Ta3Si3C5 (Cm)

Ta3Si3C5 was derived from Nb3Si3C5 (Cm; itself made from Nb6C5 by substitution) by replacing Nb by Ta.

PBEsol: plane-wave DFT (VASP), gave the structure
PET-OMat-S: machine-learned potential, relaxed for itself

Computing times, on virtual CPUs of a shared server
Method | k-points | One run
PBEsol (VASP) | 8×8×6 | 2.7 min on 2 CPUs
r2SCAN+rVV10 (VASP) | 8×8×6 | 3.1 min on 6 CPUs
PET-OMat-S | n/a | under 1 s on 1 CPU
One run is the wall time to compute the 11-atom cell from scratch, at fixed geometry with those k-points, plus any analysis of its bands, orbitals and charges, which differs between methods.

The density of states is a broadened average over interpolated bands, and can be 20% or more from the value at the Fermi level itself. The formation energy's elemental references include diamond-cubic C.

Formation energy (eV/atom): PBEsol gives 0.047, PET-OMat-S gives 0.147
Volume per atom (Å³): PBEsol gives 10.49, PET-OMat-S gives 10.82
Bulk modulus (GPa): PET-OMat-S gives 220
Density of states within 0.4 eV of E_F (states/eV per atom): PBEsol gives 0.19

It has no band gap in PBEsol, and the states at the Fermi level are mainly Ta d.

At 0 K, PET-OMat-S finds no imaginary vibration in a supercell of 22 atoms. In PBEsol it is unstable against its elements.

{"space_group": "Cm (No. 8)", "abc_angstrom": [4.535, 10.02, 5.506], "angles": [90, 112.75, 90], "sites": [["C", "2a", 0.4364, 0, 0.4778], ["C", "4b", 0.4277, 0.1497, 0.9803], ["C", "4b", 0.4666, 0.2958, 0.467], ["Si", "2a", 0.3001, 0, 0.7686], ["Si", "4b", 0.2588, 0.1588, 0.2573], ["Ta", "2a", 0.8255, 0, 0.2902], ["Ta", "4b", 0.316, 0.3486, 0.7771]]}